Crystal record: CuAg (Pmmn)

CuAg was built from AuAg (Pmmn) by replacing Au by Cu.

PBEsol: plane-wave DFT (our DFT code), gave the structure
HSE06: hybrid DFT (our DFT code), relaxed for itself
r2SCAN+SOC: meta-GGA DFT (our DFT code), relaxed for itself

Computing times, on virtual CPUs of a shared AMD EPYC server
Method | k-points | One run
PBEsol (our DFT code) | 13×8×7 | 25 s on 1 CPU
r2SCAN+SOC (our DFT code) | 13×8×7 | 3.1 min on 2 CPUs
mBEEF (VASP) | 13×8×7 | not given
HSE06 (our DFT code) | 11×7×6 | 36 s on 4 CPUs
One run is the wall time to compute the 4-atom cell from scratch, at fixed geometry with those k-points, plus any analysis of its bands, orbitals and charges, which differs between methods.

The plasma energy is the unscreened one, from the bands' slopes on the Fermi surface, which was sampled on a fine grid of its own, and not on the k-mesh. It is not the plasmon's energy, which is shifted by transitions between bands. Among metals that have been measured, Drude fits to optical data mostly come within 10% of such values for simple and noble metals. They are up to about 40% lower for transition metals and their compounds, and lower still for strongly correlated ones. The mean over directions is a root mean square. The resistivity is only the part that phonons cause in a perfect, ordered crystal, by the Boltzmann equation with harmonic phonons and no thermal expansion. In tests, half of 74 compounds measured 1.1 to 2 times r2SCAN's value, or 1.2 to 2.1 times PBEsol's, in part from their defects. A quarter measured more, carbides often several times as much, and a few about a third less than was computed. The mean over directions is the inverse of the mean conductivity, and is near a polycrystal's value. HSE06 tends to make a metal's bands too wide and its moments too large, so a GGA is often nearer to measurement.

Orthorhombic, Pmmn (No. 59, origin choice 1), with a = 2.721 Å, b = 4.456 Å, c = 4.681 Å
Ag 2a (0, 0, 0.101)
Cu 2b (0, 1/2, 0.416)

At 0 K, PBEsol finds no imaginary vibration in a supercell of 120 atoms. In PBEsol it is unstable against its elements.

Method | Formation energy (eV/atom) | Volume per atom (Å³) | Resistivity from phonons at 300 K (mean over directions), in μΩ cm | Drude plasma energy (mean over directions), in eV
PBEsol | 0.125 | 14.19 | 2.86 | 8.63
HSE06 | 0.095 | 15.08 | n/a | n/a
r2SCAN+SOC | 0.142 | 14.56 | n/a | n/a

It has no band gap in PBEsol. It has none in HSE06 either.